Relaxed structures: Co3Rh2PtNi2

In Co3Rh2PtNi2, every Co atom was replaced by Fe or Cu. Each began in the structure of Co3Rh2PtNi2, and the atoms and the lattice relaxed within its symmetry.

Fe3Rh2PtNi2 (Cm), spin-polarized, relaxed in PBEsol:
{"group": "Cm", "cell": {"a": 16.947, "b": 2.627, "c": 4.43, "beta": 93.89}, "sites": [["Fe", "2a", 0.2536, 0.5, 0.2557], ["Fe", "2a", 0.3755, 0, 0.1255], ["Fe", "2a", 0.4989, 0.5, 0.9935], ["Ni", "2a", 0.124, 0.5, 0.8695], ["Ni", "2a", 0.3742, 0.5, 0.6281], ["Pt", "2a", 0.1257, 0, 0.3648], ["Rh", "2a", 0.2539, 0, 0.7633], ["Rh", "2a", 0.4942, 0, 0.4996]]}

Cu3Rh2PtNi2 (Cm), spin-polarized, relaxed in PBEsol:
{"group": "Cm", "cell": {"a": 16.929, "b": 2.622, "c": 4.422, "beta": 93.43}, "sites": [["Cu", "2a", 0.0032, 0, 0.9955], ["Cu", "2a", 0.1245, 0.5, 0.8722], ["Cu", "2a", 0.2447, 0, 0.7532], ["Ni", "2a", 0.1258, 0, 0.3696], ["Ni", "2a", 0.3752, 0, 0.1335], ["Pt", "2a", 0.3747, 0.5, 0.6372], ["Rh", "2a", 0.0043, 0.5, 0.4887], ["Rh", "2a", 0.2477, 0.5, 0.2501]]}
